Relaxed structures: Hf3Ru3Ge2Si

In Hf3Ru3Ge2Si, a fraction x of the Hf atoms was replaced by Zr. Every composition used one cell of 9 atoms with 3 of these sites, and the atoms and the lattice relaxed.

Hf3Ru3Ge2Si (P-62m), unstable to distortion according to a learned potential, relaxed in PBEsol (Quantum ESPRESSO):
{"group": "P-62m", "cell": {"a": 6.679, "c": 3.639}, "sites": [["Ge", "2d", "1/3", "2/3", 0.5], ["Hf", "3f", 0, 0.5903, 0], ["Ru", "3g", 0, 0.2415, 0.5], ["Si", "1a", 0, 0, 0]]}

Hf3Ru3Ge2Si (P-62m), unstable to distortion according to a learned potential, relaxed in r2SCAN+SOC (our DFT code):
{"group": "P-62m", "cell": {"a": 6.717, "c": 3.657}, "sites": [["Ge", "2d", "1/3", "2/3", 0.5], ["Hf", "3f", 0, 0.5908, 0], ["Ru", "3g", 0, 0.2414, 0.5], ["Si", "1a", 0, 0, 0]]}

Hf3Ru3Ge2Si (P-62m), unstable to distortion according to a learned potential, relaxed in HSE06 (our DFT code):
{"group": "P-62m", "cell": {"a": 6.716, "c": 3.644}, "sites": [["Ge", "2d", "1/3", "2/3", 0.5], ["Hf", "3f", 0, 0.5912, 0], ["Ru", "3g", 0, 0.2411, 0.5], ["Si", "1a", 0, 0, 0]]}

Hf3Ru3Ge2Si (P-62m), unstable to distortion according to a learned potential, relaxed in HISS (our DFT code):
{"group": "P-62m", "cell": {"a": 6.7, "c": 3.624}, "sites": [["Ge", "2d", "1/3", "2/3", 0.5], ["Hf", "3f", 0, 0.5918, 0], ["Ru", "3g", 0, 0.2414, 0.5], ["Si", "1a", 0, 0, 0]]}

Hf2ZrRu3Ge2Si (Amm2), unstable to distortion according to a learned potential, relaxed in PBEsol (Quantum ESPRESSO):
{"group": "Amm2", "cell": {"a": 3.646, "b": 11.591, "c": 6.695}, "sites": [["Ge", "4e", 0.5, 0.1671, 0.5001], ["Hf", "4d", 0, 0.2047, 0.7953], ["Ru", "2b", 0.5, 0, 0.7593], ["Ru", "4e", 0.5, 0.1209, 0.1199], ["Si", "2a", 0, 0, 0.9997], ["Zr", "2a", 0, 0, 0.4103]]}

Hf2ZrRu3Ge2Si (Amm2), unstable to distortion according to a learned potential, relaxed in r2SCAN+SOC (our DFT code):
{"group": "Amm2", "cell": {"a": 3.666, "b": 11.667, "c": 6.733}, "sites": [["Ge", "4e", 0.5, 0.1674, 0.5003], ["Hf", "4d", 0, 0.2045, 0.7958], ["Ru", "2b", 0.5, 0, 0.7593], ["Ru", "4e", 0.5, 0.1208, 0.1197], ["Si", "2a", 0, 0, 0.9991], ["Zr", "2a", 0, 0, 0.41]]}

Hf2ZrRu3Ge2Si (Amm2), unstable to distortion according to a learned potential, relaxed in HSE06 (our DFT code):
{"group": "Amm2", "cell": {"a": 3.648, "b": 11.651, "c": 6.731}, "sites": [["Ge", "4e", 0.5, 0.167, 0.5], ["Hf", "4d", 0, 0.2041, 0.7959], ["Ru", "2b", 0.5, 0, 0.7596], ["Ru", "4e", 0.5, 0.1207, 0.1197], ["Si", "2a", 0, 0, 0.9999], ["Zr", "2a", 0, 0, 0.4095]]}

Hf2ZrRu3Ge2Si (Amm2), unstable to distortion according to a learned potential, relaxed in HISS (our DFT code):
{"group": "Amm2", "cell": {"a": 3.628, "b": 11.627, "c": 6.715}, "sites": [["Ge", "4e", 0.5, 0.1671, 0.5], ["Hf", "4d", 0, 0.2039, 0.7962], ["Ru", "2b", 0.5, 0, 0.7592], ["Ru", "4e", 0.5, 0.1208, 0.1198], ["Si", "2a", 0, 0, 0.9997], ["Zr", "2a", 0, 0, 0.409]]}

HfZr2Ru3Ge2Si (Amm2), unstable to distortion according to a learned potential, relaxed in PBEsol (Quantum ESPRESSO):
{"group": "Amm2", "cell": {"a": 3.654, "b": 11.621, "c": 6.705}, "sites": [["Ge", "4e", 0.5, 0.1662, 0.4999], ["Hf", "2a", 0, 0, 0.409], ["Ru", "2b", 0.5, 0, 0.7589], ["Ru", "4e", 0.5, 0.1199, 0.121], ["Si", "2a", 0, 0, 0.0003], ["Zr", "4d", 0, 0.205, 0.795]]}

HfZr2Ru3Ge2Si (Amm2), unstable to distortion according to a learned potential, relaxed in HSE06 (our DFT code):
{"group": "Amm2", "cell": {"a": 3.653, "b": 11.679, "c": 6.738}, "sites": [["Ge", "4e", 0.5, 0.1663, 0.5], ["Hf", "2a", 0, 0, 0.4078], ["Ru", "2b", 0.5, 0, 0.7594], ["Ru", "4e", 0.5, 0.1198, 0.1208], ["Si", "2a", 0, 0, 0.0001], ["Zr", "4d", 0, 0.2045, 0.7954]]}

HfZr2Ru3Ge2Si (Amm2), unstable to distortion according to a learned potential, relaxed in HISS (our DFT code):
{"group": "Amm2", "cell": {"a": 3.633, "b": 11.655, "c": 6.726}, "sites": [["Ge", "4e", 0.5, 0.1662, 0.5], ["Hf", "2a", 0, 0, 0.4071], ["Ru", "2b", 0.5, 0, 0.7591], ["Ru", "4e", 0.5, 0.12, 0.1211], ["Si", "2a", 0, 0, 0.0002], ["Zr", "4d", 0, 0.2042, 0.7957]]}

Zr3Ru3Ge2Si (P-62m), unstable to distortion according to a learned potential, relaxed in PBEsol (Quantum ESPRESSO):
{"group": "P-62m", "cell": {"a": 6.72, "c": 3.662}, "sites": [["Ge", "2d", "1/3", "2/3", 0.5], ["Ru", "3g", 0, 0.2401, 0.5], ["Si", "1a", 0, 0, 0], ["Zr", "3f", 0, 0.5903, 0]]}

Zr3Ru3Ge2Si (P-62m), unstable to distortion according to a learned potential, relaxed in r2SCAN+SOC (our DFT code):
{"group": "P-62m", "cell": {"a": 6.77, "c": 3.685}, "sites": [["Ge", "2d", "1/3", "2/3", 0.5], ["Ru", "3g", 0, 0.2398, 0.5], ["Si", "1a", 0, 0, 0], ["Zr", "3f", 0, 0.5907, 0]]}

Zr3Ru3Ge2Si (P-62m), unstable to distortion according to a learned potential, relaxed in HSE06 (our DFT code):
{"group": "P-62m", "cell": {"a": 6.751, "c": 3.658}, "sites": [["Ge", "2d", "1/3", "2/3", 0.5], ["Ru", "3g", 0, 0.2399, 0.5], ["Si", "1a", 0, 0, 0], ["Zr", "3f", 0, 0.5913, 0]]}

Zr3Ru3Ge2Si (P-62m), unstable to distortion according to a learned potential, relaxed in HISS (our DFT code):
{"group": "P-62m", "cell": {"a": 6.74, "c": 3.638}, "sites": [["Ge", "2d", "1/3", "2/3", 0.5], ["Ru", "3g", 0, 0.2403, 0.5], ["Si", "1a", 0, 0, 0], ["Zr", "3f", 0, 0.592, 0]]}
